Relaxed structures: ZrO2

In ZrO2, every Zr atom was replaced by Sn or Hf. Each began in the structure of ZrO2, and the atoms and the lattice relaxed within its symmetry.

ZrO2 (Fm-3m), unstable to distortion according to a learned potential, relaxed in LDA (VASP):
{"group": "Fm-3m", "cell": {"a": 5.034}, "sites": [["O", "8c", 0.25, 0.25, 0.25], ["Zr", "4a", 0, 0, 0]]}

ZrO2 (Fm-3m), unstable to distortion according to a learned potential, relaxed in WC (SIESTA):
{"group": "Fm-3m", "cell": {"a": 5.078}, "sites": [["O", "8c", 0.25, 0.25, 0.25], ["Zr", "4a", 0, 0, 0]]}

SnO2 (Fm-3m), unstable to distortion according to a learned potential, relaxed in LDA (VASP):
{"group": "Fm-3m", "cell": {"a": 5.049}, "sites": [["O", "8c", 0.25, 0.25, 0.25], ["Sn", "4a", 0, 0, 0]]}

SnO2 (Fm-3m), unstable to distortion according to a learned potential, relaxed in WC (SIESTA):
{"group": "Fm-3m", "cell": {"a": 5.141}, "sites": [["O", "8c", 0.25, 0.25, 0.25], ["Sn", "4a", 0, 0, 0]]}

SnO2 (Fm-3m), held on the lattice of ZrO2, relaxed in LDA (VASP):
{"group": "Fm-3m", "cell": {"a": 5.034}, "sites": [["O", "8c", 0.25, 0.25, 0.25], ["Sn", "4a", 0, 0, 0]]}

SnO2 (Fm-3m), held on the lattice of ZrO2, relaxed in WC (SIESTA):
{"group": "Fm-3m", "cell": {"a": 5.078}, "sites": [["O", "8c", 0.25, 0.25, 0.25], ["Sn", "4a", 0, 0, 0]]}
